Crystal record: Cu2SiSe3 (Cmc21)

This crystal was modelled from Cu2SiS3 (Cmc21) by replacing S by Se.

The geometry is from HSE06 (VASP, 500 eV cutoff) under symmetry constraints. Single-point runs followed with MS2 (VASP). Values from r2SCAN (VASP) and the machine-learned potential PET-OMAD-S follow a separate relaxation.

Computing times, on virtual CPUs of a shared Intel Xeon server
Method | k-points | One run
HSE06 (VASP) | 3×3×3 | 9.7 min on 16 CPUs
r2SCAN (VASP) | 4×4×4 | 4 min on 4 CPUs
MS2 (VASP) | 4×4×4 | 11 min on 2 CPUs
SCAN0 (VASP) | 3×3×2 | 7.5 min on 8 CPUs
PET-OMAD-S | n/a | under 1 s on 1 CPU
One run is the wall time to compute the 12-atom cell from scratch, at fixed geometry with those k-points, plus any analysis of its bands, orbitals and charges, which differs between methods. Semilocal runs correct the energies, forces and stresses of HSE06 (VASP) for a coarse k-mesh, and a single run's time leaves them out.

The HSE06 k-mesh is coarse, which can put its gap about 0.05 eV off.

data_Cu2SiSe3
_symmetry_space_group_name_H-M 'Cmc21'
_symmetry_Int_Tables_number 36
_cell_length_a 11.635
_cell_length_b 6.771
_cell_length_c 6.403
_cell_angle_alpha 90
_cell_angle_beta 90
_cell_angle_gamma 90
loop_
_atom_site_label
_atom_site_fract_x
_atom_site_fract_y
_atom_site_fract_z
Si1 0 0.332 0.03
Se1 0 0.6563 0.1559
Se2 0.162 0.1774 0.125
Cu1 0.338 0.3379 0.0012

Cu has 4 Se at 2.41 to 2.46 Å; Si has 4 Se at 2.24 to 2.40 Å.

Band gap (eV): HSE06 gives 1.78, r2SCAN gives 0.92, MS2 gives 0.91
Formation energy (eV/atom): HSE06 gives −0.429, r2SCAN gives −0.355, PET-OMAD-S gives −0.273
Volume per atom (Å³): HSE06 gives 21.02, r2SCAN gives 20.70, PET-OMAD-S gives 20.27
Bulk modulus (GPa): PET-OMAD-S gives 71
Harmonic-mean electron mass (m_e): HSE06 gives 0.166, r2SCAN gives 0.135
Harmonic-mean hole mass (m_e): HSE06 gives 0.63, r2SCAN gives 0.66

In HSE06 the gap is indirect. SCAN0 typically makes a semiconductor's gap 0.7 eV too wide. The hybrid SCAN0 in the program VASP disagrees on the band gap, giving 2.62 eV.

A sample of this composition has been made, with a cell that fits Cc (Chen et al., 1999).

At 0 K, PET-OMAD-S finds no imaginary vibration at the zone centre.